Relaxed structures: GeCSi10

One point defect at a time was put into GeCSi10: Si vacancy (site 8 of 10); C vacancy; Si interstitial. The perfect cell has 48 atoms. Its lattice was held, and the atoms relaxed.

GeCSi10 (P1), relaxed in PBE:
48
Lattice="1.8899 5.6526 7.9626 5.6696 1.8818 -7.9635 -7.5595 7.5345 -0.0009" pbc="T T T"
Si 1.89 6.642 -6.001
Si -1.89 10.333 -5.867
Si 1.889 4.75 -4.656
Si 5.669 4.75 -4.656
Ge -1.889 8.466 -4.359
Ge 1.89 8.466 -4.359
Si 0 4.72 -3.296
Si 3.779 4.72 -3.296
C -3.78 8.463 -3.214
C 0 8.463 -3.214
Si 0 2.568 -2.131
Si -3.779 6.84 -2.139
Si 0.001 6.84 -2.139
Si 3.781 6.84 -2.139
Si -3.78 10.103 -2.132
Si 0 10.103 -2.132
Si -5.668 6.673 -0.77
Si -1.889 6.673 -0.77
Si 1.891 6.673 -0.77
Si 5.671 6.673 -0.77
Si -1.89 2.721 -0.722
Si 1.89 2.721 -0.722
Si -1.89 10.255 -0.723
Si 1.89 10.255 -0.723
Si -1.891 4.734 0.55
Si 1.889 4.734 0.55
Si -1.891 12.269 0.549
Si 1.889 12.269 0.549
Si -5.67 8.426 0.744
Si -1.89 8.426 0.744
Si 1.89 8.426 0.744
Si 5.669 8.426 0.744
Si 0 4.76 1.962
Si 3.78 4.76 1.962
Si 0 12.295 1.961
Si -3.78 8.451 2.097
Si 0 8.451 2.097
Si 3.779 8.451 2.097
Si -3.78 10.403 3.306
Si -0.001 10.403 3.306
Ge 0 6.584 3.605
Ge 3.78 6.584 3.605
C -1.89 6.582 4.749
C 1.89 6.582 4.749
Si -5.67 10.373 4.667
Si -1.89 10.373 4.667
Si 1.891 4.959 5.824
Si -1.89 8.221 5.832

A neutral Si vacancy (site 8 of 10) in GeCSi10 (P1), 48-atom cell, relaxed in PBE:
47
Lattice="1.8899 5.6526 7.9626 5.6696 1.8818 -7.9635 -7.5595 7.5345 -0.0009" pbc="T T T"
Si 4.015 2.89 -7.087
Si 1.904 6.615 -6.014
Si 5.612 4.051 -5.042
Si 1.907 4.712 -4.675
Ge 1.91 8.429 -4.363
Ge -1.837 8.767 -4.41
Si 3.872 4.606 -3.401
Si -0.001 4.684 -3.327
C -3.886 8.447 -3.2
C 0.098 8.44 -3.219
Si -0.018 2.524 -2.17
Si -3.808 6.833 -2.151
Si 0.019 6.808 -2.178
Si 3.85 6.786 -2.16
Si 0.026 10.065 -2.154
Si -3.811 10.057 -2.14
Si 1.912 6.598 -0.8
Si -5.737 6.662 -0.766
Si -1.881 6.668 -0.803
Si -1.892 10.249 -0.752
Si -1.885 2.709 -0.727
Si 1.851 2.687 -0.711
Si 5.733 6.744 -0.691
Si 1.901 10.253 -0.727
Si -1.877 4.724 0.527
Si -1.88 12.274 0.54
Si 1.862 4.681 0.565
Si 1.886 12.258 0.557
Si -1.908 8.418 0.707
Si 1.94 8.386 0.694
Si -5.863 8.436 0.797
Si -0.024 4.478 1.983
Si 3.78 4.72 1.951
Si -3.845 8.398 2.048
Si -0.001 12.393 1.965
Si 0.013 8.41 2.06
Si 3.862 8.417 2.067
Si -3.807 10.34 3.273
Si -0.011 10.417 3.279
Ge -0.001 6.466 3.564
Ge 3.767 6.548 3.596
Si -5.792 10.233 4.499
C -1.86 6.532 4.735
C 1.86 6.528 4.709
Si -1.912 10.34 4.652
Si 1.84 4.871 5.738
Si -1.884 8.172 5.815

A neutral C vacancy in GeCSi10 (P1), 48-atom cell, relaxed in PBE:
47
Lattice="1.8899 5.6526 7.9626 5.6696 1.8818 -7.9635 -7.5595 7.5345 -0.0009" pbc="T T T"
Si 1.875 6.74 -5.861
Si -1.85 10.209 -5.753
Si 1.869 4.755 -4.657
Si 5.671 4.698 -4.649
Ge -2.051 8.276 -4.217
Ge 2.069 8.622 -4.209
Si -0.039 4.652 -3.322
Si 3.768 4.717 -3.299
C -3.914 8.421 -3.213
Si -0.209 6.784 -2.302
Si 0.226 10.255 -2.203
Si 0.023 2.558 -2.108
Si -3.869 6.807 -2.118
Si 3.762 6.861 -2.147
Si -3.786 10.073 -2.147
Si 1.762 6.741 -0.905
Si -1.783 10.208 -0.882
Si -1.956 6.613 -0.768
Si 5.649 6.658 -0.768
Si 1.91 2.731 -0.685
Si -5.725 6.673 -0.725
Si 1.976 10.345 -0.652
Si -1.831 2.725 -0.637
Si 1.843 4.797 0.493
Si -1.895 12.202 0.456
Si -1.927 4.738 0.637
Si -1.841 8.431 0.648
Si 1.886 8.433 0.692
Si 1.893 12.329 0.661
Si -5.662 8.42 0.793
Si 5.717 8.381 0.791
Si 3.77 4.788 1.888
Si -0.078 12.256 1.944
Si 0.004 4.739 1.989
Si 0.006 8.406 2.058
Si -3.702 8.46 2.05
Si 3.777 8.45 2.075
Si -3.763 10.429 3.231
Si -0.03 10.351 3.267
Ge 0.047 6.58 3.62
Ge 3.737 6.583 3.593
Si -5.629 10.45 4.624
C 1.893 6.598 4.745
Si -1.901 10.37 4.653
C -1.758 6.632 4.781
Si 1.87 4.986 5.821
Si -1.805 8.256 5.888

A neutral Si interstitial in GeCSi10 (P1), 48-atom cell, relaxed in PBE:
49
Lattice="1.8899 5.6526 7.9626 5.6696 1.8818 -7.9635 -7.5595 7.5345 -0.0009" pbc="T T T"
Si 1.87 6.629 -5.9
Si -1.912 10.335 -5.867
Si 1.909 4.692 -4.645
Si 5.656 4.736 -4.63
Ge -1.823 8.466 -4.341
Ge 1.732 8.48 -4.343
Si -0.027 4.928 -3.371
Si 3.771 4.722 -3.272
C -3.579 8.449 -3.192
C -0.023 8.471 -3.219
C 3.477 8.49 -3.21
Si -3.71 6.824 -2.101
Si 0.018 6.893 -2.14
Si 3.737 6.863 -2.137
Si -0.005 10.043 -2.122
Si -3.755 10.111 -2.136
Si -0.066 3.157 -1.868
Si 5.776 6.77 -0.942
Si -1.882 10.287 -0.759
Si 1.925 2.795 -0.682
Si -5.576 6.613 -0.683
Si -1.843 6.662 -0.74
Si 1.889 6.668 -0.735
Si -2.032 2.811 -0.649
Si 1.841 10.228 -0.634
Si -1.816 12.328 0.395
Si -1.952 4.768 0.634
Si 1.934 4.782 0.637
Si 1.921 12.228 0.633
Si 5.679 8.435 0.694
Si -5.721 8.45 0.715
Si -1.933 8.471 0.693
Si 1.875 8.375 0.82
Si -3.627 12.284 1.873
Si -0.02 12.313 1.947
Si -0.027 4.741 1.989
Si -3.817 8.44 2.057
Si 3.815 8.369 2.124
Si -0.087 8.459 2.083
Si -3.768 10.398 3.247
Si -0.063 10.412 3.292
Ge -0.565 6.579 3.519
Ge 4.217 6.446 3.551
C 2.651 5.839 4.492
Si -5.646 10.166 4.618
Si -1.932 10.374 4.677
Si 1.376 7.01 4.757
Si -5.418 12.157 5.761
Si -2.004 8.238 5.853
